Cu2NiAs2O7 (C2/c)

The starting structure is that of Ag2CuP2O7 (C2/c), with Cu replaced by Ni, Ag replaced by Cu, and P replaced by As.

VASP relaxed the atoms and the lattice in PBE+U, with PBE PAW potentials (O, Ni_pv, Cu, As), a 520 eV cutoff, Gaussian smearing of 0.05 eV, U = 6.2 eV on Ni d and 5×5×3 k-points along the computed cell's own vectors. r2SCAN was run once at that geometry, with no U, from the same starting spins. The spins are collinear and spin–orbit coupling is left out, so no moment has an orbital part. An atom's moment is the part within a sphere round it, so the atoms' moments needn't add up to the cell's. In a test, such moments on V to Ni lay typically 0.2 to 0.4 μB from measured ordered moments. In a test, a search of spin orders like the one below ended with antiparallel spins for three in four known antiferromagnets, and with parallel ones for seven in eight ferromagnets.

Computing times, on virtual CPUs of a shared Intel Xeon server
Method | k-points | Work | Runs | Total CPU time
PBE+U (VASP) | 5×5×3 | 1 cell of 24 atoms, relaxed | 5 | 46 h
r2SCAN (VASP) | 5×5×3 | 1 cell of 24 atoms, fixed geometry | 1 | 9.7 h
A total includes any relaxation, mostly from another method's geometry, and further runs for band edges, spin states, other properties or references, whose cells and meshes can differ.

The atoms moved far, or the cell changed much in shape, as it relaxed. So its bonds may not be those of the starting structure. The PBE+U formation energy is against the pure elements, each relaxed by the same method but with no U on Ni. It includes the fitted corrections of Wang et al. (2021) that the Materials Project uses: −0.687 eV for each O and −2.541 eV for each Ni. In a test on known compounds, such values lay typically 0.05 eV per atom from measured enthalpies, and over 0.18 in one case of ten. It doesn't show whether the crystal is stable against other compounds.

The crystal is monoclinic (C2/c). Its 24-atom cell in fractional coordinates:
a, b, c = 10.064, 10.064, 9.15 Å; α, β, γ = 127.24°, 127.24°, 28.49°
O 0.5911 0.4089 0.75
O 0.4089 0.5911 0.25
O 0.3106 0.891 0.0436
O 0.6894 0.109 0.9564
O 0.109 0.6894 0.4564
O 0.891 0.3106 0.5436
O 0.2858 0.9064 0.7249
O 0.7142 0.0936 0.2751
O 0.0936 0.7142 0.7751
O 0.9064 0.2858 0.2249
O 0.4481 0.1905 0.5236
O 0.5519 0.8095 0.4764
O 0.8095 0.5519 0.9764
O 0.1905 0.4481 0.0236
Ni 0 0 0.5
Ni 0 0 0
Cu 0.643 0.9302 0.7209
Cu 0.357 0.0698 0.2791
Cu 0.0698 0.357 0.7791
Cu 0.9302 0.643 0.2209
As 0.493 0.7092 0.8813
As 0.507 0.2908 0.1187
As 0.2908 0.507 0.6187
As 0.7092 0.493 0.3813

Spin moments in μB, in the same order of atoms:
PBE+U: 0.00 0.00 −0.02 −0.02 0.02 0.02 0.02 0.02 −0.02 −0.02 0.00 0.00 0.00 0.00 1.80 −1.80 0.00 0.00 0.00 0.00 0.00 0.00 0.00 0.00
r2SCAN: 0.00 0.00 0.03 0.03 −0.03 −0.03 −0.05 −0.05 0.05 0.05 0.00 0.00 0.00 0.00 −1.63 1.63 0.00 0.00 0.00 0.00 0.00 0.00 0.00 0.00

Property | Method and value
Net spin moment of the 24-atom cell | PBE+U gives 0.00 μB, r2SCAN gives 0.01 μB
Formation energy | PBE+U gives −1.285 eV/atom
Volume | PBE+U gives 14.39 Å³ per atom

In PBE+U the state given has antiparallel spins that cancel, and a gap at the computed k-points. Its spins started with sizes of 3 μB on Ni. The crystal was first relaxed from a start with parallel spins, and one other pattern of signs was then tried at that geometry. That lay 5 meV per atom of Ni below the first state, so it was relaxed in its turn and is the one given. The first had parallel spins, with a net moment of 3.99 μB for this cell. So small a difference leaves the true order open. The relaxation kept the symmetry of the atoms and their starting spins. Any distortions of under 0.02 Å were then averaged out.